Relaxed structures: InBi3Te4

Films of InBi3Te4 with (100) faces were cut to different thicknesses. Each has the bulk's composition, and bare surfaces. The in-plane lattice was held at the bulk's, and all atoms relaxed.

InBi3Te4 (I4/mmm), relaxed in r2SCAN+D4:
{"group": "I4/mmm", "cell": {"a": 6.441, "c": 12.699}, "sites": [["Bi", "2a", 0, 0, 0], ["Bi", "4d", 0, 0.5, 0.25], ["In", "2b", 0, 0, 0.5], ["Te", "4c", 0, 0.5, 0], ["Te", "4e", 0, 0, 0.2478]]}

The (100) surface of InBi3Te4 (I4/mmm), 6.4 Å film, relaxed in r2SCAN:
16
Lattice="12.7557 0 0 0 6.4714 0 0 0 16.1959" pbc="T T F"
Te 0 3.236 6.323
Bi 3.162 3.236 6.509
Te 6.378 3.236 6.528
Bi 9.594 3.236 6.509
Bi 0 0 6.731
Te 3.138 0 6.677
Te 9.618 0 6.677
In 6.378 0 6.764
In 0 3.236 9.432
Te 3.24 3.236 9.519
Bi 6.378 3.236 9.465
Te 9.516 3.236 9.519
Te 0 0 9.668
Bi 3.216 0 9.687
Bi 9.54 0 9.687
Te 6.378 0 9.873

The (100) surface of InBi3Te4 (I4/mmm), 6.4 Å film, relaxed in PBEsol:
16
Lattice="12.6192 0 0 0 6.3897 0 0 0 16.1959" pbc="T T F"
Te 0 3.195 6.266
Bi 3.138 3.195 6.493
Te 6.31 3.195 6.513
Bi 9.481 3.195 6.493
Bi 0 0 6.742
Te 3.117 0 6.697
Te 9.502 0 6.697
In 6.31 0 6.853
In 0 3.195 9.343
Te 3.192 3.195 9.499
Bi 6.31 3.195 9.454
Te 9.427 3.195 9.499
Te 0 0 9.683
Bi 3.172 0 9.703
Bi 9.447 0 9.703
Te 6.31 0 9.929

The (100) surface of InBi3Te4 (I4/mmm), 6.4 Å film, relaxed in r2SCAN+D4:
16
Lattice="12.6931 0 0 0 6.4421 0 0 0 16.1959" pbc="T T F"
Te 0 3.221 6.319
Bi 3.151 3.221 6.489
Te 6.347 3.221 6.524
Bi 9.542 3.221 6.489
Bi 0 0 6.732
Te 3.13 0 6.683
Te 9.563 0 6.683
In 6.347 0 6.777
In 0 3.221 9.419
Te 3.217 3.221 9.513
Bi 6.347 3.221 9.464
Te 9.476 3.221 9.513
Te 0 0 9.672
Bi 3.196 0 9.707
Bi 9.497 0 9.707
Te 6.347 0 9.877

The (100) surface of InBi3Te4 (I4/mmm), 9.6 Å film, relaxed in r2SCAN:
24
Lattice="12.7557 0 0 0 6.4714 0 0 0 19.3918" pbc="T T F"
In 6.378 0 6.519
Bi 3.179 3.236 6.547
Bi 9.576 3.236 6.547
Bi 0 0 6.551
Te 3.134 0 6.563
Te 9.622 0 6.563
Te 0 3.236 6.584
Te 6.378 3.236 6.567
Te 0 0 9.696
Bi 3.192 0 9.696
Te 6.378 0 9.696
Bi 9.563 0 9.696
In 0 3.236 9.696
Te 3.209 3.236 9.696
Bi 6.378 3.236 9.696
Te 9.547 3.236 9.696
Bi 0 0 12.841
Te 3.134 0 12.829
Te 9.622 0 12.829
Te 0 3.236 12.808
Bi 3.179 3.236 12.845
Te 6.378 3.236 12.824
Bi 9.576 3.236 12.845
In 6.378 0 12.873

The (100) surface of InBi3Te4 (I4/mmm), 9.6 Å film, relaxed in PBEsol:
24
Lattice="12.6192 0 0 0 6.3897 0 0 0 19.3918" pbc="T T F"
Bi 0 0 6.586
Te 3.109 0 6.584
In 6.31 0 6.575
Te 9.51 0 6.584
Te 0 3.195 6.6
Bi 3.145 3.195 6.582
Te 6.31 3.195 6.594
Bi 9.474 3.195 6.582
Te 0 0 9.696
Bi 3.155 0 9.696
Te 6.31 0 9.696
Bi 9.464 0 9.696
In 0 3.195 9.696
Te 3.173 3.195 9.696
Bi 6.31 3.195 9.696
Te 9.447 3.195 9.696
Bi 0 0 12.805
Te 3.109 0 12.808
In 6.31 0 12.817
Te 9.51 0 12.808
Te 0 3.195 12.792
Bi 3.145 3.195 12.81
Te 6.31 3.195 12.798
Bi 9.474 3.195 12.81

The (100) surface of InBi3Te4 (I4/mmm), 9.6 Å film, relaxed in r2SCAN+D4:
24
Lattice="12.6931 0 0 0 6.4421 0 0 0 19.3918" pbc="T T F"
In 6.347 0 6.532
Bi 0 0 6.557
Te 3.127 0 6.569
Te 9.566 0 6.569
Te 0 3.221 6.599
Bi 3.164 3.221 6.554
Te 6.347 3.221 6.574
Bi 9.529 3.221 6.554
Te 0 0 9.696
Bi 3.177 0 9.696
Te 6.347 0 9.696
Bi 9.516 0 9.696
In 0 3.221 9.696
Te 3.188 3.221 9.696
Bi 6.347 3.221 9.696
Te 9.505 3.221 9.696
Bi 0 0 12.834
Te 3.127 0 12.823
Te 9.566 0 12.823
Te 0 3.221 12.793
Bi 3.164 3.221 12.838
Te 6.347 3.221 12.818
Bi 9.529 3.221 12.838
In 6.347 0 12.86

The (100) surface of InBi3Te4 (I4/mmm), 12.8 Å film, relaxed in r2SCAN:
32
Lattice="12.7557 0 0 0 6.4714 0 0 0 22.5876" pbc="T T F"
Te 0 3.236 6.236
Bi 3.192 3.236 6.426
Bi 9.564 3.236 6.426
Bi 0 0 6.525
Te 3.121 0 6.593
Te 9.635 0 6.593
Te 6.378 3.236 6.559
In 6.378 0 6.707
In 0 3.236 9.375
Te 3.23 3.236 9.523
Te 9.526 3.236 9.523
Te 0 0 9.574
Bi 6.378 3.236 9.628
Bi 3.191 0 9.708
Bi 9.565 0 9.708
Te 6.378 0 9.81
Te 0 3.236 12.778
Bi 3.187 3.236 12.88
Bi 9.569 3.236 12.88
Bi 0 0 12.96
Te 6.378 3.236 13.013
Te 3.148 0 13.065
Te 9.608 0 13.065
In 6.378 0 13.212
In 0 3.236 15.881
Te 0 0 16.029
Te 3.257 3.236 15.995
Te 9.499 3.236 15.995
Bi 6.378 3.236 16.063
Bi 3.186 0 16.162
Bi 9.569 0 16.162
Te 6.378 0 16.352

The (100) surface of InBi3Te4 (I4/mmm), 12.8 Å film, relaxed in PBEsol:
32
Lattice="12.6192 0 0 0 6.3897 0 0 0 22.5876" pbc="T T F"
Te 0 3.195 6.313
Bi 3.161 3.195 6.478
Bi 9.458 3.195 6.478
Bi 0 0 6.553
Te 3.098 0 6.646
Te 9.521 0 6.646
Te 6.31 3.195 6.602
In 6.31 0 6.826
In 0 3.195 9.406
Te 3.187 3.195 9.547
Te 9.432 3.195 9.547
Te 0 0 9.605
Bi 3.154 0 9.742
Bi 9.465 0 9.742
Bi 6.31 3.195 9.689
Te 6.31 0 9.889
Te 0 3.195 12.699
Bi 3.156 3.195 12.845
Bi 9.463 3.195 12.845
Bi 0 0 12.898
Te 3.123 0 13.041
Te 9.496 0 13.041
Te 6.31 3.195 12.983
In 6.31 0 13.182
In 0 3.195 15.762
Te 3.212 3.195 15.942
Te 9.407 3.195 15.942
Te 0 0 15.986
Bi 6.31 3.195 16.034
Bi 3.149 0 16.11
Bi 9.47 0 16.11
Te 6.31 0 16.275

The (100) surface of InBi3Te4 (I4/mmm), 12.8 Å film, relaxed in r2SCAN+D4:
32
Lattice="12.6931 0 0 0 6.4421 0 0 0 22.5876" pbc="T T F"
Te 0 3.221 6.281
Bi 3.183 3.221 6.438
Bi 9.51 3.221 6.438
Bi 0 0 6.527
Te 3.113 0 6.608
Te 9.58 0 6.608
Te 6.347 3.221 6.572
In 6.347 0 6.74
In 0 3.221 9.4
Te 3.208 3.221 9.541
Te 9.485 3.221 9.541
Te 0 0 9.597
Bi 3.174 0 9.728
Bi 9.519 0 9.728
Bi 6.347 3.221 9.667
Te 6.347 0 9.834
Te 0 3.221 12.754
Bi 0 0 12.921
Bi 3.173 3.221 12.859
Bi 9.52 3.221 12.859
Te 3.139 0 13.046
Te 9.555 0 13.046
Te 6.347 3.221 12.991
In 6.347 0 13.188
In 0 3.221 15.848
Te 0 0 16.016
Te 3.234 3.221 15.979
Te 9.459 3.221 15.979
Bi 3.164 0 16.15
Bi 9.529 0 16.15
Bi 6.347 3.221 16.06
Te 6.347 0 16.306

The (100) surface of InBi3Te4 (I4/mmm), 16.0 Å film, relaxed in r2SCAN:
40
Lattice="12.7557 0 0 0 6.4714 0 0 0 25.7835" pbc="T T F"
Te 0 3.236 6.444
Te 3.133 0 6.533
In 6.378 0 6.545
Te 9.623 0 6.533
Bi 3.145 3.236 6.541
Te 6.378 3.236 6.51
Bi 9.611 3.236 6.541
Bi 0 0 6.595
Bi 6.378 3.236 9.53
Te 0 0 9.638
Bi 3.211 0 9.564
Bi 9.545 0 9.564
In 0 3.236 9.619
Te 3.222 3.236 9.582
Te 9.534 3.236 9.582
Te 6.378 0 9.664
Bi 0 0 12.892
Te 3.149 0 12.892
In 6.378 0 12.892
Te 9.606 0 12.892
Te 0 3.236 12.892
Bi 3.184 3.236 12.892
Te 6.378 3.236 12.892
Bi 9.572 3.236 12.892
Te 0 0 16.146
Te 6.378 0 16.12
Bi 3.211 0 16.22
Bi 9.545 0 16.22
In 0 3.236 16.164
Te 3.222 3.236 16.202
Te 9.534 3.236 16.202
Bi 6.378 3.236 16.253
Bi 0 0 19.189
In 6.378 0 19.238
Bi 3.145 3.236 19.243
Bi 9.611 3.236 19.243
Te 3.133 0 19.251
Te 9.623 0 19.251
Te 0 3.236 19.34
Te 6.378 3.236 19.274

The (100) surface of InBi3Te4 (I4/mmm), 16.0 Å film, relaxed in PBEsol:
40
Lattice="12.6192 0 0 0 6.3897 0 0 0 25.7835" pbc="T T F"
Te 0 3.195 6.518
Te 3.113 0 6.582
Te 9.506 0 6.582
Bi 3.124 3.195 6.59
Te 6.31 3.195 6.571
Bi 9.496 3.195 6.59
Bi 0 0 6.658
In 6.31 0 6.663
Bi 3.172 0 9.627
Bi 9.447 0 9.627
Te 3.185 3.195 9.637
Bi 6.31 3.195 9.606
Te 9.434 3.195 9.637
Te 0 0 9.692
Te 6.31 0 9.74
In 0 3.195 9.653
Bi 0 0 12.892
Te 3.125 0 12.892
In 6.31 0 12.892
Te 9.494 0 12.892
Te 0 3.195 12.892
Bi 3.145 3.195 12.892
Te 6.31 3.195 12.892
Bi 9.474 3.195 12.892
Te 6.31 0 16.044
Te 0 0 16.091
In 0 3.195 16.131
Te 3.185 3.195 16.146
Te 9.434 3.195 16.146
Bi 3.172 0 16.157
Bi 9.447 0 16.157
Bi 6.31 3.195 16.178
Bi 0 0 19.126
In 6.31 0 19.12
Te 3.113 0 19.201
Te 9.506 0 19.201
Bi 3.124 3.195 19.194
Te 6.31 3.195 19.213
Bi 9.496 3.195 19.194
Te 0 3.195 19.265

The (100) surface of InBi3Te4 (I4/mmm), 16.0 Å film, relaxed in r2SCAN+D4:
40
Lattice="12.6931 0 0 0 6.4421 0 0 0 25.7835" pbc="T T F"
Te 0 3.221 6.481
Te 6.347 3.221 6.538
Bi 0 0 6.607
Te 3.126 0 6.553
In 6.347 0 6.58
Te 9.568 0 6.553
Bi 3.134 3.221 6.556
Bi 9.559 3.221 6.556
Bi 3.193 0 9.592
Bi 9.5 0 9.592
In 0 3.221 9.637
Te 3.2 3.221 9.605
Bi 6.347 3.221 9.565
Te 9.493 3.221 9.605
Te 0 0 9.654
Te 6.347 0 9.687
Bi 0 0 12.892
Te 3.142 0 12.892
In 6.347 0 12.892
Te 9.551 0 12.892
Te 0 3.221 12.892
Bi 3.165 3.221 12.892
Te 6.347 3.221 12.892
Bi 9.528 3.221 12.892
Te 0 0 16.129
Te 6.347 0 16.096
In 0 3.221 16.146
Bi 3.193 0 16.192
Bi 9.5 0 16.192
Te 3.2 3.221 16.179
Bi 6.347 3.221 16.219
Te 9.493 3.221 16.179
Bi 0 0 19.176
Te 3.126 0 19.23
In 6.347 0 19.204
Te 9.568 0 19.23
Bi 3.134 3.221 19.228
Te 6.347 3.221 19.246
Bi 9.559 3.221 19.228
Te 0 3.221 19.303
